Relaxed structures: TiNiPd2

Hydrostatic pressure was applied to TiNiPd2. The atoms and the lattice relaxed at each pressure.

TiNiPd2 (P4/mmm), relaxed in optB86b-vdW (VASP):
{"group": "P4/mmm", "cell": {"a": 3.825, "c": 3.747}, "sites": [["Ni", "1c", 0.5, 0.5, 0], ["Pd", "2e", 0, 0.5, 0.5], ["Ti", "1a", 0, 0, 0]]}

TiNiPd2 (P4/mmm), relaxed in TM (VASP):
{"group": "P4/mmm", "cell": {"a": 3.811, "c": 3.746}, "sites": [["Ni", "1c", 0.5, 0.5, 0], ["Pd", "2e", 0, 0.5, 0.5], ["Ti", "1a", 0, 0, 0]]}

TiNiPd2 (P4/mmm), relaxed in LDA (SIESTA):
{"group": "P4/mmm", "cell": {"a": 3.757, "c": 3.702}, "sites": [["Ni", "1c", 0.5, 0.5, 0], ["Pd", "2e", 0, 0.5, 0.5], ["Ti", "1a", 0, 0, 0]]}

TiNiPd2 (P4/mmm), at 3 GPa, relaxed in r2SCAN (our DFT code):
{"group": "P4/mmm", "cell": {"a": 3.804, "c": 3.728}, "sites": [["Ni", "1c", 0.5, 0.5, 0], ["Pd", "2e", 0, 0.5, 0.5], ["Ti", "1a", 0, 0, 0]]}

TiNiPd2 (P4/mmm), at 3 GPa, relaxed in PBEsol (our DFT code):
{"group": "P4/mmm", "cell": {"a": 3.782, "c": 3.708}, "sites": [["Ni", "1c", 0.5, 0.5, 0], ["Pd", "2e", 0, 0.5, 0.5], ["Ti", "1a", 0, 0, 0]]}

TiNiPd2 (P4/mmm), at 3 GPa, relaxed in optB86b-vdW (VASP):
{"group": "P4/mmm", "cell": {"a": 3.807, "c": 3.728}, "sites": [["Ni", "1c", 0.5, 0.5, 0], ["Pd", "2e", 0, 0.5, 0.5], ["Ti", "1a", 0, 0, 0]]}

TiNiPd2 (P4/mmm), at 3 GPa, relaxed in TM (VASP):
{"group": "P4/mmm", "cell": {"a": 3.794, "c": 3.728}, "sites": [["Ni", "1c", 0.5, 0.5, 0], ["Pd", "2e", 0, 0.5, 0.5], ["Ti", "1a", 0, 0, 0]]}

TiNiPd2 (P4/mmm), at 3 GPa, relaxed in r2SCAN+rVV10 (our DFT code):
{"group": "P4/mmm", "cell": {"a": 3.791, "c": 3.715}, "sites": [["Ni", "1c", 0.5, 0.5, 0], ["Pd", "2e", 0, 0.5, 0.5], ["Ti", "1a", 0, 0, 0]]}

TiNiPd2 (P4/mmm), at 3 GPa, relaxed in HSE06 (our DFT code):
{"group": "P4/mmm", "cell": {"a": 3.801, "c": 3.713}, "sites": [["Ni", "1c", 0.5, 0.5, 0], ["Pd", "2e", 0, 0.5, 0.5], ["Ti", "1a", 0, 0, 0]]}

TiNiPd2 (P4/mmm), at 6 GPa, relaxed in r2SCAN (our DFT code):
{"group": "P4/mmm", "cell": {"a": 3.787, "c": 3.711}, "sites": [["Ni", "1c", 0.5, 0.5, 0], ["Pd", "2e", 0, 0.5, 0.5], ["Ti", "1a", 0, 0, 0]]}

TiNiPd2 (P4/mmm), at 6 GPa, relaxed in PBEsol (our DFT code):
{"group": "P4/mmm", "cell": {"a": 3.767, "c": 3.691}, "sites": [["Ni", "1c", 0.5, 0.5, 0], ["Pd", "2e", 0, 0.5, 0.5], ["Ti", "1a", 0, 0, 0]]}

TiNiPd2 (P4/mmm), at 6 GPa, relaxed in optB86b-vdW (VASP):
{"group": "P4/mmm", "cell": {"a": 3.79, "c": 3.71}, "sites": [["Ni", "1c", 0.5, 0.5, 0], ["Pd", "2e", 0, 0.5, 0.5], ["Ti", "1a", 0, 0, 0]]}

TiNiPd2 (P4/mmm), at 6 GPa, relaxed in TM (VASP):
{"group": "P4/mmm", "cell": {"a": 3.778, "c": 3.71}, "sites": [["Ni", "1c", 0.5, 0.5, 0], ["Pd", "2e", 0, 0.5, 0.5], ["Ti", "1a", 0, 0, 0]]}

TiNiPd2 (P4/mmm), at 6 GPa, relaxed in r2SCAN+rVV10 (our DFT code):
{"group": "P4/mmm", "cell": {"a": 3.775, "c": 3.698}, "sites": [["Ni", "1c", 0.5, 0.5, 0], ["Pd", "2e", 0, 0.5, 0.5], ["Ti", "1a", 0, 0, 0]]}

TiNiPd2 (P4/mmm), at 6 GPa, relaxed in HSE06 (our DFT code):
{"group": "P4/mmm", "cell": {"a": 3.785, "c": 3.695}, "sites": [["Ni", "1c", 0.5, 0.5, 0], ["Pd", "2e", 0, 0.5, 0.5], ["Ti", "1a", 0, 0, 0]]}

TiNiPd2 (P4/mmm), at 9 GPa, relaxed in r2SCAN (our DFT code):
{"group": "P4/mmm", "cell": {"a": 3.772, "c": 3.694}, "sites": [["Ni", "1c", 0.5, 0.5, 0], ["Pd", "2e", 0, 0.5, 0.5], ["Ti", "1a", 0, 0, 0]]}

TiNiPd2 (P4/mmm), at 9 GPa, relaxed in PBEsol (our DFT code):
{"group": "P4/mmm", "cell": {"a": 3.752, "c": 3.675}, "sites": [["Ni", "1c", 0.5, 0.5, 0], ["Pd", "2e", 0, 0.5, 0.5], ["Ti", "1a", 0, 0, 0]]}

TiNiPd2 (P4/mmm), at 9 GPa, relaxed in optB86b-vdW (VASP):
{"group": "P4/mmm", "cell": {"a": 3.774, "c": 3.693}, "sites": [["Ni", "1c", 0.5, 0.5, 0], ["Pd", "2e", 0, 0.5, 0.5], ["Ti", "1a", 0, 0, 0]]}

TiNiPd2 (P4/mmm), at 9 GPa, relaxed in TM (VASP):
{"group": "P4/mmm", "cell": {"a": 3.762, "c": 3.691}, "sites": [["Ni", "1c", 0.5, 0.5, 0], ["Pd", "2e", 0, 0.5, 0.5], ["Ti", "1a", 0, 0, 0]]}

TiNiPd2 (P4/mmm), at 9 GPa, relaxed in r2SCAN+rVV10 (our DFT code):
{"group": "P4/mmm", "cell": {"a": 3.761, "c": 3.682}, "sites": [["Ni", "1c", 0.5, 0.5, 0], ["Pd", "2e", 0, 0.5, 0.5], ["Ti", "1a", 0, 0, 0]]}

TiNiPd2 (P4/mmm), at 9 GPa, relaxed in HSE06 (our DFT code):
{"group": "P4/mmm", "cell": {"a": 3.769, "c": 3.679}, "sites": [["Ni", "1c", 0.5, 0.5, 0], ["Pd", "2e", 0, 0.5, 0.5], ["Ti", "1a", 0, 0, 0]]}

TiNiPd2 (P4/mmm), at 9 GPa, relaxed in LDA (SIESTA):
{"group": "P4/mmm", "cell": {"a": 3.714, "c": 3.652}, "sites": [["Ni", "1c", 0.5, 0.5, 0], ["Pd", "2e", 0, 0.5, 0.5], ["Ti", "1a", 0, 0, 0]]}
